SrMgZnSi2 (I-4m2)

SrMgZnSi2 was modelled from SrAgZnSi2 (I-4m2) by replacing Ag by Mg.

Method
Structure relaxed by r2SCAN in our DFT code. Relaxed separately: the hybrid HSE06 (our DFT code).

Computing times, on virtual CPUs of a shared AMD EPYC server
Method | k-points | One run
r2SCAN (our DFT code) | 9×9×9 | 53 s on 1 CPU
SCAN (VASP) | 9×9×9 | not given
OFR2 (VASP) | 9×9×9 | not given
HSE12s (our DFT code) | 7×7×7 | 91 s on 2 CPUs
HSE06 (our DFT code) | 7×7×7 | 90 s on 2 CPUs
One run is the wall time to compute the 5-atom cell from scratch, at fixed geometry with those k-points, plus any analysis of its bands, orbitals and charges, which differs between methods.

The plasma energy is the unscreened one, from the bands' slopes on the Fermi surface, which was sampled on a fine grid of its own, and not on the k-mesh. It is not the plasmon's energy, which is shifted by transitions between bands. Among metals that have been measured, Drude fits to optical data mostly come within 10% of such values for simple and noble metals. They are up to about 40% lower for transition metals and their compounds, and lower still for strongly correlated ones. The mean over directions is a root mean square. The resistivity is only the part that phonons cause in a perfect, ordered crystal, by the Boltzmann equation with harmonic phonons and no thermal expansion. In tests, half of 74 compounds measured 1.1 to 2 times r2SCAN's value, or 1.2 to 2.1 times PBEsol's, in part from their defects. A quarter measured more, carbides often several times as much, and a few about a third less than was computed. The mean over directions is the inverse of the mean conductivity, and is near a polycrystal's value. HSE06 tends to make a metal's bands too wide and its moments too large, so a GGA is often nearer to measurement.

Structure
The crystal is tetragonal (I-4m2). Its primitive cell in extended XYZ format, in Å:
5
Lattice="-4.3874 0 0 0 4.3874 0 2.1937 -2.1937 -5.3654" pbc="T T T"
Si -2.194 2.194 -1.207
Si 0 0 -4.159
Zn -2.194 0 -2.683
Sr 0 0 0
Mg 0 2.194 -2.683

Properties
Method | Formation energy (eV/atom) | Volume per atom (Å³) | Resistivity from phonons at 300 K (mean over directions), in μΩ cm | Drude plasma energy (mean over directions), in eV
r2SCAN | −0.360 | 20.66 | 43.2 | 2.60
HSE06 | −0.326 | 20.83 | n/a | n/a

It has no band gap in r2SCAN. It has none in HSE12s or HSE06 either.

Stability
At 0 K, r2SCAN finds no imaginary vibration in a supercell of 135 atoms.